Crystal record: Tl2MnNiF7 (Imma)

The starting structure is that of Na2MgFeF7 (Imma), with Mg replaced by Ni, Na replaced by Tl, and Fe replaced by Mn.

Method
VASP relaxed the atoms and the lattice in PBE+U, with PBE PAW potentials (F, Mn_pv, Ni_pv, Tl_d), a 520 eV cutoff, Gaussian smearing of 0.05 eV, U = 3.9 eV on Mn d, U = 6.2 eV on Ni d and 4×4×4 k-points along the computed cell's own vectors. r2SCAN was run once at that geometry, with no U, from the same starting spins. The spins are collinear and spin–orbit coupling is left out, so no moment has an orbital part. An atom's moment is the part within a sphere round it, so the atoms' moments needn't add up to the cell's. In a test, such moments on V to Ni lay typically 0.2 to 0.4 μB from measured ordered moments. In a test, a search of spin orders like the one below ended with antiparallel spins for three in four known antiferromagnets, and with parallel ones for seven in eight ferromagnets.

Computing times, on virtual CPUs of a shared Intel Xeon server
Method | k-points | Work | Runs | Total CPU time
PBE+U (VASP) | 4×4×4 | 1 cell of 22 atoms, relaxed | 12 | 19 h
r2SCAN (VASP) | 4×4×4 | 1 cell of 22 atoms, fixed geometry | 1 | 2.6 h
A total includes any relaxation, mostly from another method's geometry, and further runs for band edges, spin states, other properties or references, whose cells and meshes can differ.

A machine-learned potential finds that the relaxed structure, once disturbed, distorts and gains about 5 meV per atom or more. The PBE+U formation energy is against the pure elements, each relaxed by the same method but with no U on Mn or Ni. It includes the fitted corrections of Wang et al. (2021) that the Materials Project uses: −0.462 eV for each F, −1.668 eV for each Mn and −2.541 eV for each Ni. In a test on known compounds, such values lay typically 0.05 eV per atom from measured enthalpies, and over 0.18 in one case of ten. It doesn't show whether the crystal is stable against other compounds.

Structure
The crystal is orthorhombic, Imma (No. 74), with a = 7.777 Å, b = 10.857 Å, c = 8.314 Å. These and the sites are of the conventional cell, and the computed one has 22 atoms.

Element | Site | Position | Spin moment in PBE+U (μB) | Spin moment in r2SCAN (μB)
F | 8h | 0, 0.0813, 0.6962 | −0.02 | 0.00
F | 16j | 0.3126, 0.1173, 0.0790 | 0.00 | 0.00
F | 4e | 0, 1/4, 0.1637 | −0.04 | −0.06
Mn | 4b | 0, 0, 1/2 | 3.84 | 3.74
Ni | 4c | 1/4, 1/4, 1/4 | −1.85 | −1.77
Tl | 4a | 0, 0, 0 | −0.01 | −0.01
Tl | 4d | 1/4, 1/4, 3/4 | 0.00 | 0.00

Results
Property | Method and value
Net spin moment of the 22-atom cell | PBE+U gives 4.00 μB, r2SCAN gives 4.00 μB
Formation energy | PBE+U gives −2.404 eV/atom
Volume | PBE+U gives 15.95 Å³ per atom

In PBE+U the state given has antiparallel spins that don't cancel, and a gap at the computed k-points. Its spins started with sizes of 5 μB on Mn and 1 μB on Ni. The crystal was first relaxed from a start with parallel spins, and two other patterns of signs were then tried at that geometry. The lower lay 11 meV per atom of Mn or Ni below the first state, so it was relaxed in its turn and is the one given. The first had parallel spins, with a net moment of 12.00 μB for this cell. An order that wasn't tried may lie lower. The relaxation kept the symmetry of the atoms and their starting spins. Any distortions of under 0.02 Å were then averaged out.